Relaxed structures: CrNbO4

Biaxial strain was applied to CrNbO4 in the (110) plane. Positive strain is tensile. The atoms and the rest of the lattice relaxed, so that the only stress is the imposed one.

CrNbO4 (I-4m2), -0.5% biaxial strain in the (110) plane, spin-polarized, relaxed in r2SCAN (VASP):
{"group": "F222", "cell": {"a": 5.487, "b": 5.543, "c": 9.418}, "sites": [["Cr", "4d", 0.25, 0.25, 0.75], ["Nb", "4b", 0, 0, 0.5], ["O", "8g", 0, 0, 0.2908], ["O", "8h", 0.25, 0.25, 0.5378]]}

CrNbO4 (I-4m2), -0.5% biaxial strain in the (110) plane, spin-polarized, relaxed in PBEsol (Quantum ESPRESSO):
{"group": "F222", "cell": {"a": 5.453, "b": 5.51, "c": 9.406}, "sites": [["Cr", "4d", 0.25, 0.25, 0.75], ["Nb", "4b", 0, 0, 0.5], ["O", "8g", 0, 0, 0.2898], ["O", "8h", 0.25, 0.25, 0.5399]]}

CrNbO4 (I-4m2), +0.5% biaxial strain in the (110) plane, spin-polarized, relaxed in r2SCAN (VASP):
{"group": "F222", "cell": {"a": 5.486, "b": 5.542, "c": 9.513}, "sites": [["Cr", "4c", 0.25, 0.25, 0.25], ["Nb", "4b", 0, 0, 0.5], ["O", "8g", 0, 0, 0.2923], ["O", "8h", 0.25, 0.25, 0.0391]]}

CrNbO4 (I-4m2), +0.5% biaxial strain in the (110) plane, spin-polarized, relaxed in PBEsol (Quantum ESPRESSO):
{"group": "F222", "cell": {"a": 5.451, "b": 5.508, "c": 9.5}, "sites": [["Cr", "4c", 0.25, 0.25, 0.25], ["Nb", "4b", 0, 0, 0.5], ["O", "8g", 0, 0, 0.2914], ["O", "8h", 0.25, 0.25, 0.0412]]}

CrNbO4 (I-4m2), +1% biaxial strain in the (110) plane, spin-polarized, relaxed in r2SCAN (VASP):
{"group": "F222", "cell": {"a": 5.457, "b": 5.57, "c": 9.56}, "sites": [["Cr", "4c", 0.25, 0.25, 0.25], ["Nb", "4b", 0, 0, 0.5], ["O", "8g", 0, 0, 0.2931], ["O", "8h", 0.25, 0.25, 0.0397]]}

CrNbO4 (I-4m2), +1% biaxial strain in the (110) plane, spin-polarized, relaxed in PBEsol (Quantum ESPRESSO):
{"group": "F222", "cell": {"a": 5.421, "b": 5.535, "c": 9.547}, "sites": [["Cr", "4c", 0.25, 0.25, 0.25], ["Nb", "4b", 0, 0, 0.5], ["O", "8g", 0, 0, 0.2921], ["O", "8h", 0.25, 0.25, 0.0419]]}

CrNbO4 (I-4m2), +1% biaxial strain in the (110) plane, other dimensions held, spin-polarized, relaxed in r2SCAN (VASP):
{"group": "F222", "cell": {"a": 5.514, "b": 5.57, "c": 9.56}, "sites": [["Cr", "4c", 0.25, 0.25, 0.25], ["Nb", "4b", 0, 0, 0.5], ["O", "8g", 0, 0, 0.2932], ["O", "8h", 0.25, 0.25, 0.0394]]}

CrNbO4 (I-4m2), +1% biaxial strain in the (110) plane, other dimensions held, spin-polarized, relaxed in PBEsol (Quantum ESPRESSO):
{"group": "F222", "cell": {"a": 5.48, "b": 5.535, "c": 9.547}, "sites": [["Cr", "4c", 0.25, 0.25, 0.25], ["Nb", "4b", 0, 0, 0.5], ["O", "8g", 0, 0, 0.2923], ["O", "8h", 0.25, 0.25, 0.0415]]}
